Relaxed structures: Zr2AlN

Biaxial strain was applied to Zr2AlN in the (0001) plane. Positive strain is tensile. Indices refer to the conventional cell of the ordered crystal (P63/mmc). The atoms and the rest of the lattice relaxed, so that the only stress is the imposed one.

Zr2AlN (P63/mmc), +0.8% biaxial strain in the (0001) plane, relaxed in PBEsol (VASP):
{"group": "P6_3/mmc", "cell": {"a": 3.248, "c": 14.238}, "sites": [["Al", "2d", "1/3", "2/3", 0.75], ["N", "2a", 0, 0, 0], ["Zr", "4f", "1/3", "2/3", 0.088]]}

Zr2AlN (P63/mmc), +1.6% biaxial strain in the (0001) plane, relaxed in PBEsol (VASP):
{"group": "P6_3/mmc", "cell": {"a": 3.274, "c": 14.16}, "sites": [["Al", "2d", "1/3", "2/3", 0.75], ["N", "2a", 0, 0, 0], ["Zr", "4f", "1/3", "2/3", 0.0879]]}

Zr2AlN (P63/mmc), +2.4% biaxial strain in the (0001) plane, relaxed in PBEsol (VASP):
{"group": "P6_3/mmc", "cell": {"a": 3.3, "c": 14.083}, "sites": [["Al", "2d", "1/3", "2/3", 0.75], ["N", "2a", 0, 0, 0], ["Zr", "4f", "1/3", "2/3", 0.0877]]}

Zr2AlN (P63/mmc), +2.4% biaxial strain in the (0001) plane, other dimensions held, relaxed in PBEsol (VASP):
{"group": "P6_3/mmc", "cell": {"a": 3.3, "c": 14.323}, "sites": [["Al", "2d", "1/3", "2/3", 0.75], ["N", "2a", 0, 0, 0], ["Zr", "4f", "1/3", "2/3", 0.087]]}
